Computed properties of AuAg2AsO4 (I-42m)

This crystal was derived from KAg2AsO4 (I-42m) by replacing K by Au.

Method
VASP relaxed the cell in PBE, with PBE PAW potentials (O, As, Ag, Au), a 520 eV cutoff, Gaussian smearing of 0.1 eV. A copy was also relaxed with the machine-learned potential SevenNet-l3i5.

Computing times, on virtual CPUs of a shared server
Method | k-points | One run
PBE (VASP) | 9×9×9 | 3.7 min on 1 CPU
SevenNet-l3i5 | n/a | under 1 s on 1 CPU
One run is the wall time to compute the 8-atom cell from scratch, at fixed geometry with those k-points, plus any analysis of its bands, orbitals and charges, which differs between methods.

A machine-learned potential finds that this structure, once disturbed, distorts and gains at least 102 meV per atom.

Properties
Property | Method and value
Formation energy (eV/atom) | PBE gives −0.436, SevenNet-l3i5 gives −0.455
Volume per atom (Å³) | PBE gives 15.23, SevenNet-l3i5 gives 15.37

It has no band gap in PBE, and the states at the Fermi level are mainly Ag d and O p.

Stability
At 0 K, SevenNet-l3i5 finds it unstable, with imaginary vibration at the zone centre (down to 99i cm⁻¹).

Structure
The crystal is tetragonal (I-42m). Its primitive cell in POSCAR format:
AuAg2AsO4
1.0
0 3.1464 -4.3997
0 3.1464 4.3997
4.3997 -3.1464 0
O Au As Ag
4 1 1 2
Direct
0.6743 0.9872 0
0.0128 0.0128 0.6871
0.3257 0.3257 0.3129
0.9872 0.6743 0
0.5 0.5 0
0 0 0
0.75 0.25 0.5
0.25 0.75 0.5